Relaxed structures: MgCdZn2O4

In MgCdZn2O4, a fraction x of the Cd atoms was replaced by Cu. Every composition used one cell of 16 atoms with 2 of these sites, and the atoms and the lattice relaxed.

MgCuZn2O4 (Pm), spin-polarized, relaxed in LDA (VASP):
{"group": "Pm", "cell": {"a": 5.087, "b": 3.199, "c": 11.134, "beta": 90.11}, "sites": [["Cu", "1a", 0.9903, 0, 0.585], ["Cu", "1a", 0.9911, 0, 0.0862], ["Mg", "1a", 0.4963, 0, 0.4156], ["Mg", "1b", 0.4937, 0.5, 0.666], ["O", "1a", 0.3791, 0, 0.0831], ["O", "1a", 0.3851, 0, 0.5819], ["O", "1a", 0.8833, 0, 0.4145], ["O", "1a", 0.8841, 0, 0.9168], ["O", "1b", 0.3853, 0.5, 0.3315], ["O", "1b", 0.3857, 0.5, 0.8335], ["O", "1b", 0.8828, 0.5, 0.1657], ["O", "1b", 0.8862, 0.5, 0.6681], ["Zn", "1a", 0.499, 0, 0.9183], ["Zn", "1b", 0.0025, 0.5, 0.8352], ["Zn", "1b", 0.0027, 0.5, 0.3333], ["Zn", "1b", 0.4952, 0.5, 0.1654]]}
